Relaxed structures: BaAs2O6

A uniaxial stress strained BaAs2O6 along [001]. Positive strain is tensile. The atoms and the rest of the lattice relaxed, so that the only stress is the imposed one.

BaAs2O6 (C2/c), relaxed in HSE06 (VASP):
{"group": "C2/c", "cell": {"a": 7.394, "b": 17.836, "c": 5.003, "beta": 128.69}, "sites": [["As", "4e", 0, 0.3127, 0.25], ["As", "4e", 0, 0.466, 0.25], ["Ba", "4e", 0, 0.1451, 0.75], ["O", "8f", 0.1449, 0.268, 0.148], ["O", "8f", 0.176, 0.4694, 0.1064], ["O", "8f", 0.1818, 0.3849, 0.5373]]}

BaAs2O6 (C2/c), relaxed in PBEsol (VASP):
{"group": "C2/c", "cell": {"a": 7.35, "b": 17.768, "c": 5.024, "beta": 129.42}, "sites": [["As", "4e", 0, 0.3095, 0.25], ["As", "4e", 0, 0.4651, 0.25], ["Ba", "4e", 0, 0.1438, 0.75], ["O", "8f", 0.1537, 0.2654, 0.1545], ["O", "8f", 0.1829, 0.4692, 0.1132], ["O", "8f", 0.1872, 0.3833, 0.5445]]}

BaAs2O6 (C2/c), -1.5% uniaxial strain along [001], relaxed in HSE06 (VASP):
{"group": "C2/c", "cell": {"a": 7.359, "b": 17.911, "c": 4.927, "beta": 128.02}, "sites": [["As", "4e", 0, 0.3126, 0.25], ["As", "4e", 0, 0.4653, 0.25], ["Ba", "4e", 0, 0.1448, 0.75], ["O", "8f", 0.1456, 0.268, 0.1461], ["O", "8f", 0.1759, 0.4697, 0.1046], ["O", "8f", 0.1806, 0.3846, 0.5379]]}

BaAs2O6 (C2/c), -1.5% uniaxial strain along [001], relaxed in PBEsol (VASP):
{"group": "C2/c", "cell": {"a": 7.313, "b": 17.85, "c": 4.948, "beta": 128.68}, "sites": [["As", "4e", 0, 0.3095, 0.25], ["As", "4e", 0, 0.4645, 0.25], ["Ba", "4e", 0, 0.1435, 0.75], ["O", "8f", 0.1537, 0.2655, 0.1518], ["O", "8f", 0.1824, 0.4694, 0.1107], ["O", "8f", 0.1861, 0.383, 0.5445]]}

BaAs2O6 (C2/c), -1.5% uniaxial strain along [001], relaxed in r2SCAN (VASP):
{"group": "C2/c", "cell": {"a": 7.334, "b": 17.914, "c": 4.924, "beta": 127.97}, "sites": [["As", "4e", 0, 0.3116, 0.25], ["As", "4e", 0, 0.4649, 0.25], ["Ba", "4e", 0, 0.1435, 0.75], ["O", "8f", 0.1475, 0.2672, 0.146], ["O", "8f", 0.1778, 0.4697, 0.1052], ["O", "8f", 0.1825, 0.3841, 0.539]]}

BaAs2O6 (C2/c), -0.75% uniaxial strain along [001], relaxed in HSE06 (VASP):
{"group": "C2/c", "cell": {"a": 7.377, "b": 17.876, "c": 4.964, "beta": 128.33}, "sites": [["As", "4e", 0, 0.3127, 0.25], ["As", "4e", 0, 0.4656, 0.25], ["Ba", "4e", 0, 0.145, 0.75], ["O", "8f", 0.1451, 0.268, 0.147], ["O", "8f", 0.1759, 0.4696, 0.1054], ["O", "8f", 0.1811, 0.3848, 0.5375]]}

BaAs2O6 (C2/c), -0.75% uniaxial strain along [001], relaxed in PBEsol (VASP):
{"group": "C2/c", "cell": {"a": 7.332, "b": 17.808, "c": 4.986, "beta": 129.06}, "sites": [["As", "4e", 0, 0.3095, 0.25], ["As", "4e", 0, 0.4648, 0.25], ["Ba", "4e", 0, 0.1437, 0.75], ["O", "8f", 0.1537, 0.2654, 0.1531], ["O", "8f", 0.1826, 0.4693, 0.112], ["O", "8f", 0.1867, 0.3831, 0.5445]]}

BaAs2O6 (C2/c), -0.75% uniaxial strain along [001], relaxed in r2SCAN (VASP):
{"group": "C2/c", "cell": {"a": 7.351, "b": 17.875, "c": 4.962, "beta": 128.33}, "sites": [["As", "4e", 0, 0.3116, 0.25], ["As", "4e", 0, 0.4652, 0.25], ["Ba", "4e", 0, 0.1436, 0.75], ["O", "8f", 0.1472, 0.2672, 0.1471], ["O", "8f", 0.178, 0.4696, 0.1063], ["O", "8f", 0.1832, 0.3842, 0.5389]]}

BaAs2O6 (C2/c), +0.75% uniaxial strain along [001], relaxed in HSE06 (VASP):
{"group": "C2/c", "cell": {"a": 7.408, "b": 17.791, "c": 5.039, "beta": 129.06}, "sites": [["As", "4e", 0, 0.3126, 0.25], ["As", "4e", 0, 0.4662, 0.25], ["Ba", "4e", 0, 0.1451, 0.75], ["O", "8f", 0.1448, 0.2679, 0.149], ["O", "8f", 0.1763, 0.4693, 0.1074], ["O", "8f", 0.1825, 0.385, 0.5372]]}

BaAs2O6 (C2/c), +0.75% uniaxial strain along [001], relaxed in PBEsol (VASP):
{"group": "C2/c", "cell": {"a": 7.369, "b": 17.727, "c": 5.061, "beta": 129.77}, "sites": [["As", "4e", 0, 0.3094, 0.25], ["As", "4e", 0, 0.4654, 0.25], ["Ba", "4e", 0, 0.1439, 0.75], ["O", "8f", 0.1536, 0.2653, 0.1558], ["O", "8f", 0.183, 0.469, 0.1141], ["O", "8f", 0.1878, 0.3834, 0.5445]]}

BaAs2O6 (C2/c), +0.75% uniaxial strain along [001], relaxed in r2SCAN (VASP):
{"group": "C2/c", "cell": {"a": 7.385, "b": 17.799, "c": 5.037, "beta": 129.05}, "sites": [["As", "4e", 0, 0.3115, 0.25], ["As", "4e", 0, 0.4658, 0.25], ["Ba", "4e", 0, 0.1439, 0.75], ["O", "8f", 0.1468, 0.2671, 0.1492], ["O", "8f", 0.1784, 0.4694, 0.1084], ["O", "8f", 0.1844, 0.3845, 0.5387]]}

BaAs2O6 (C2/c), +1.5% uniaxial strain along [001], relaxed in HSE06 (VASP):
{"group": "C2/c", "cell": {"a": 7.426, "b": 17.755, "c": 5.077, "beta": 129.39}, "sites": [["As", "4e", 0, 0.3126, 0.25], ["As", "4e", 0, 0.4665, 0.25], ["Ba", "4e", 0, 0.1452, 0.75], ["O", "8f", 0.1445, 0.2679, 0.1499], ["O", "8f", 0.1764, 0.4692, 0.1081], ["O", "8f", 0.1831, 0.3852, 0.537]]}

BaAs2O6 (C2/c), +1.5% uniaxial strain along [001], relaxed in PBEsol (VASP):
{"group": "C2/c", "cell": {"a": 7.389, "b": 17.689, "c": 5.099, "beta": 130.15}, "sites": [["As", "4e", 0, 0.3094, 0.25], ["As", "4e", 0, 0.4657, 0.25], ["Ba", "4e", 0, 0.144, 0.75], ["O", "8f", 0.1536, 0.2653, 0.1572], ["O", "8f", 0.1832, 0.4689, 0.1154], ["O", "8f", 0.1883, 0.3835, 0.5445]]}

BaAs2O6 (C2/c), +1.5% uniaxial strain along [001], relaxed in r2SCAN (VASP):
{"group": "C2/c", "cell": {"a": 7.403, "b": 17.763, "c": 5.074, "beta": 129.4}, "sites": [["As", "4e", 0, 0.3116, 0.25], ["As", "4e", 0, 0.4661, 0.25], ["Ba", "4e", 0, 0.144, 0.75], ["O", "8f", 0.1465, 0.2671, 0.1502], ["O", "8f", 0.1785, 0.4692, 0.1093], ["O", "8f", 0.185, 0.3846, 0.5386]]}

BaAs2O6 (C2/c), +1.5% uniaxial strain along [001], other dimensions held, relaxed in HSE06 (VASP):
{"group": "C2/c", "cell": {"a": 7.436, "b": 17.83, "c": 5.077, "beta": 129.13}, "sites": [["As", "4e", 0, 0.3132, 0.25], ["As", "4e", 0, 0.4666, 0.25], ["Ba", "4e", 0, 0.1458, 0.75], ["O", "8f", 0.1433, 0.2684, 0.1486], ["O", "8f", 0.1755, 0.4692, 0.1066], ["O", "8f", 0.1824, 0.3854, 0.5356]]}

BaAs2O6 (C2/c), +1.5% uniaxial strain along [001], other dimensions held, relaxed in PBEsol (VASP):
{"group": "C2/c", "cell": {"a": 7.395, "b": 17.768, "c": 5.099, "beta": 129.84}, "sites": [["As", "4e", 0, 0.3101, 0.25], ["As", "4e", 0, 0.4658, 0.25], ["Ba", "4e", 0, 0.1446, 0.75], ["O", "8f", 0.1521, 0.2657, 0.1554], ["O", "8f", 0.1823, 0.469, 0.1135], ["O", "8f", 0.1877, 0.3838, 0.543]]}

BaAs2O6 (C2/c), +1.5% uniaxial strain along [001], other dimensions held, relaxed in r2SCAN (VASP):
{"group": "C2/c", "cell": {"a": 7.412, "b": 17.837, "c": 5.074, "beta": 129.12}, "sites": [["As", "4e", 0, 0.3121, 0.25], ["As", "4e", 0, 0.4662, 0.25], ["Ba", "4e", 0, 0.1445, 0.75], ["O", "8f", 0.1455, 0.2675, 0.1491], ["O", "8f", 0.1777, 0.4693, 0.1077], ["O", "8f", 0.1843, 0.3848, 0.5371]]}
